Computed properties of NbPtSe2Te2 (Pm)

NbPtSe2Te2 was modelled from VPtSe2Te2 (Pm; itself made from PtSe2 by substitution) by replacing V by Nb.

The geometry is from PBE+D3(BJ) (VASP, 500 eV cutoff) under symmetry constraints.

Computing times, on virtual CPUs of a shared Intel Xeon (Granite Rapids) server
Method | k-points | One run
PBE+D3(BJ) (VASP) | 7×11×7 | not given
r2SCAN+D3(BJ) (our DFT code) | 7×11×7 | 4 min on 1 CPU
One run is the wall time to compute the 6-atom cell from scratch, at fixed geometry with those k-points, plus any analysis of its bands, orbitals and charges, which differs between methods.

The density of states is a broadened average over interpolated bands, and can be 20% or more from the value at the Fermi level itself.

Monoclinic, Pm (No. 6), with a = 5.981 Å, b = 3.681 Å, c = 6.194 Å, β = 90.6°
Nb 1b (0.026, 1/2, 0.561)
Se 1b (0.208, 1/2, 0.164), 1a (0.321, 0, 0.634)
Te 1a (0.741, 0, 0.339), 1b (0.699, 1/2, 0.849)
Pt 1a (0.006, 0, 0.953)

Method | Formation energy (eV/atom) | Volume per atom (Å³) | Density of states at E_F (states/eV per atom)
PBE+D3(BJ) | −0.407 | 22.73 | 0.57

It has no band gap in PBE+D3(BJ).